Computed properties of KN3 (R-3m)

This crystal was modelled from NaN3 (R3m) by replacing Na by K.

Structure relaxed by r2SCAN in the program VASP. Also run on that structure: the hybrid HSE06@PBE (GPAW). Relaxed separately: PBEsol (VASP) and the machine-learned potential SevenNet-l3i5.

Computing times, on virtual CPUs of a shared Intel Xeon server
Method | k-points | One run
r2SCAN (VASP) | 9×9×9 | not given
r2SCAN (GPAW) | 9×9×9 | 3.1 min on 6 CPUs
PBEsol (VASP) | 9×9×9 | not given
mBJ (VASP) | 9×9×9 | not given
HSE06@PBE (GPAW) | 5×5×5 | 3.8 min on 2 CPUs
SevenNet-l3i5 | n/a | under 1 s on 1 CPU
One run is the wall time to compute the 4-atom cell from scratch, at fixed geometry with those k-points, plus any analysis of its bands, orbitals and charges, which differs between methods.

The crystal is trigonal (R-3m). Its primitive cell in JSON:
{"lattice_angstrom": [[2.0764, 3.5965, 0.0], [-2.0764, 3.5965, 0.0], [0.0, -2.3977, 5.4267]], "species": ["N", "N", "N", "K"], "fractional": [[0.4302, 0.4302, 0.2906], [0.5028, 0.5028, 0.5082], [0.5753, 0.5753, 0.7259], [0.0028, 0.0028, 0.0082]]}

K has 6 N at 2.85 Å.

Property | Method and value
Band gap (eV) | r2SCAN gives 4.71, HSE06@PBE gives 5.39, PBEsol gives 4.32
Formation energy (eV/atom) | r2SCAN gives −0.213, PBEsol gives −0.245, SevenNet-l3i5 gives −0.223
Volume per atom (Å³) | r2SCAN gives 20.26, PBEsol gives 20.15, SevenNet-l3i5 gives 21.45
Mean static permittivity | PBEsol gives 4.5
Bulk modulus (GPa) | PBEsol gives 18
Harmonic-mean electron mass (m_e) | r2SCAN gives 1.049, PBEsol gives 1.087

In r2SCAN the gap is indirect; the valence edge is mainly N p; the conduction edge is mainly N s. In GPAW, r2SCAN gives a formation energy of −0.168 eV/atom. mBJ in the program VASP disagrees on the harmonic-mean electron mass, giving 1.832 m_e.

A sample of this composition has been made, with a cell that fits I4/mcm (quoted by Ramesh Babu et al., 2013).

At 0 K, PBEsol finds no imaginary vibration at the zone centre, though SevenNet-l3i5 finds almost no stiffness against one strain.